Relaxed structures: VRu3Ge2

Films of VRu3Ge2 with (101) faces were cut to different thicknesses. Each has the bulk's composition, and bare surfaces. Indices refer to the conventional cell of the ordered crystal (P4/mmm). The in-plane lattice was held at the bulk's, and all atoms relaxed.

VRu3Ge2 (P4/mmm), spin-polarized, relaxed in PBEsol:
{"group": "P4/mmm", "cell": {"a": 2.988, "c": 8.98}, "sites": [["Ge", "2g", 0, 0, 0.3323], ["Ru", "1d", 0.5, 0.5, 0.5], ["Ru", "2h", 0.5, 0.5, 0.1675], ["V", "1a", 0, 0, 0]]}

The (101) surface of VRu3Ge2 (P4/mmm), 5.7 Å film, spin-polarized, relaxed in r2SCAN:
12
Lattice="9.5205 0 0 0 2.9979 0 0 0 17.7206" pbc="T T F"
Ru 0.612 1.499 6.536
Ge 5.804 0 6.607
V 8.474 0 7.378
Ru 4.08 1.499 7.678
Ge 1.972 0 8.065
Ru 6.731 1.499 8.521
Ru 9.464 1.499 9.199
Ge 4.703 0 9.655
Ru 2.595 1.499 10.043
V 7.721 0 10.343
Ge 0.871 0 11.113
Ru 6.063 1.499 11.185

The (101) surface of VRu3Ge2 (P4/mmm), 5.7 Å film, spin-polarized, relaxed in PBEsol:
12
Lattice="9.4628 0 0 0 2.9883 0 0 0 17.7206" pbc="T T F"
Ru 0.61 1.494 6.545
Ge 5.79 0 6.605
V 8.407 0 7.38
Ru 4.066 1.494 7.68
Ge 1.974 0 8.054
Ru 6.683 1.494 8.538
Ru 9.414 1.494 9.183
Ge 4.66 0 9.666
Ru 2.568 1.494 10.041
V 7.689 0 10.341
Ge 0.844 0 11.115
Ru 6.024 1.494 11.176

The (101) surface of VRu3Ge2 (P4/mmm), 8.5 Å film, spin-polarized, relaxed in r2SCAN:
18
Lattice="9.5205 0 0 0 2.9979 0 0 0 20.5558" pbc="T T F"
Ge 5.831 0 6.506
Ru 0.689 1.499 6.661
V 8.532 0 7.349
Ru 4.047 1.499 7.573
Ge 2.05 0 8.201
Ru 6.747 1.499 8.47
Ru 9.512 1.499 9.302
Ge 4.797 0 9.407
V 7.623 0 10.278
Ru 2.863 1.499 10.278
Ge 0.929 0 11.149
Ru 5.735 1.499 11.254
Ru 8.499 1.499 12.086
Ge 3.675 0 12.355
Ru 1.678 1.499 12.983
V 6.714 0 13.207
Ru 5.036 1.499 13.894
Ge 9.415 0 14.05

The (101) surface of VRu3Ge2 (P4/mmm), 8.5 Å film, spin-polarized, relaxed in PBEsol:
18
Lattice="9.4628 0 0 0 2.9883 0 0 0 20.5558" pbc="T T F"
Ge 5.809 0 6.51
Ru 0.691 1.494 6.672
V 8.473 0 7.355
Ru 4.025 1.494 7.573
Ge 2.037 0 8.209
Ru 6.7 1.494 8.485
Ru 9.455 1.494 9.295
Ge 4.766 0 9.415
V 7.577 0 10.278
Ru 2.846 1.494 10.278
Ge 0.925 0 11.14
Ru 5.699 1.494 11.261
Ru 8.454 1.494 12.071
Ge 3.654 0 12.347
Ru 1.666 1.494 12.983
V 6.681 0 13.201
Ru 5 1.494 13.883
Ge 9.345 0 14.045

The (101) surface of VRu3Ge2 (P4/mmm), 11.3 Å film, spin-polarized, relaxed in r2SCAN:
24
Lattice="9.5205 0 0 0 2.9979 0 0 0 23.391" pbc="T T F"
Ge 5.894 0 6.486
Ru 0.687 1.499 6.674
V 8.508 0 7.32
Ru 4.068 1.499 7.538
Ge 2.074 0 8.161
Ru 6.754 1.499 8.513
Ru 9.517 1.499 9.326
Ge 4.81 0 9.357
V 7.697 0 10.249
Ru 2.852 1.499 10.265
Ge 0.976 0 11.183
Ru 5.735 1.499 11.252
Ru 8.562 1.499 12.139
Ge 3.801 0 12.208
V 6.6 0 13.142
Ru 1.925 1.499 13.126
Ge 9.487 0 14.034
Ru 4.781 1.499 14.065
Ru 7.543 1.499 14.878
Ge 2.703 0 15.23
Ru 0.709 1.499 15.853
V 5.79 0 16.071
Ru 4.09 1.499 16.717
Ge 8.404 0 16.905

The (101) surface of VRu3Ge2 (P4/mmm), 11.3 Å film, spin-polarized, relaxed in PBEsol:
24
Lattice="9.4628 0 0 0 2.9883 0 0 0 23.391" pbc="T T F"
Ge 5.859 0 6.499
Ru 0.683 1.494 6.693
V 8.45 0 7.341
Ru 4.032 1.494 7.543
Ge 2.051 0 8.183
Ru 6.695 1.494 8.532
Ru 9.456 1.494 9.324
Ge 4.767 0 9.372
V 7.646 0 10.25
Ru 2.829 1.494 10.268
Ge 0.965 0 11.183
Ru 5.696 1.494 11.259
Ru 8.514 1.494 12.132
Ge 3.783 0 12.208
V 6.565 0 13.141
Ru 1.919 1.494 13.123
Ge 9.444 0 14.019
Ru 4.755 1.494 14.067
Ru 7.516 1.494 14.859
Ge 2.697 0 15.208
Ru 0.716 1.494 15.848
V 5.761 0 16.05
Ru 4.065 1.494 16.698
Ge 8.352 0 16.892
